Crystal record: Hf2NbVO8 (Cmm2)

This crystal was built from Hf2TiVO8 (Cmm2; itself made from TiO2 by substitution) by replacing Ti by Nb.

How was it computed?
We optimised the atoms and lattice with plane-wave PBEsol in VASP, keeping the symmetry. For comparison we relaxed it with the machine-learned potential MACE-MPA-0.

Computing times, on virtual CPUs of a shared server
Method | k-points | One run
PBEsol (VASP) | 7×7×5 | 3 min on 4 CPUs
MACE-MPA-0 | n/a | under 1 s on 1 CPU
One run is the wall time to compute the 12-atom cell from scratch, at fixed geometry with those k-points, plus any analysis of its bands, orbitals and charges, which differs between methods.

PBEsol often misses the gap of magnetic compounds like this one. The spins were started parallel, and another order may lie lower.

What does the calculation predict?
Method | Formation energy (eV/atom) | Spin moment per atom (μB) | Volume per atom (Å³) | Bulk modulus (GPa)
PBEsol | −3.082 | 0.17 | 11.60 | n/a
MACE-MPA-0 | n/a | n/a | 12.30 | 190

It has no band gap in PBEsol, and the states at the Fermi level are mainly V d.

What is known of its stability?
At 0 K, MACE-MPA-0 finds no imaginary vibration in a supercell of 48 atoms.

Where are the atoms?
data_Hf2NbVO8
_symmetry_space_group_name_H-M 'Cmm2'
_symmetry_Int_Tables_number 35
_cell_length_a 6.676
_cell_length_b 6.717
_cell_length_c 6.21
_cell_angle_alpha 90
_cell_angle_beta 90
_cell_angle_gamma 90
loop_
_atom_site_label
_atom_site_fract_x
_atom_site_fract_y
_atom_site_fract_z
O1 0 0.3074 0.2427
O2 0.1998 0 0.9918
O3 0 0.3007 0.7624
O4 0.1935 0 0.5086
Nb1 0 0.5 0.9881
V1 0 0 0.7511
Hf1 0 0 0.2503
Hf2 0 0.5 0.4995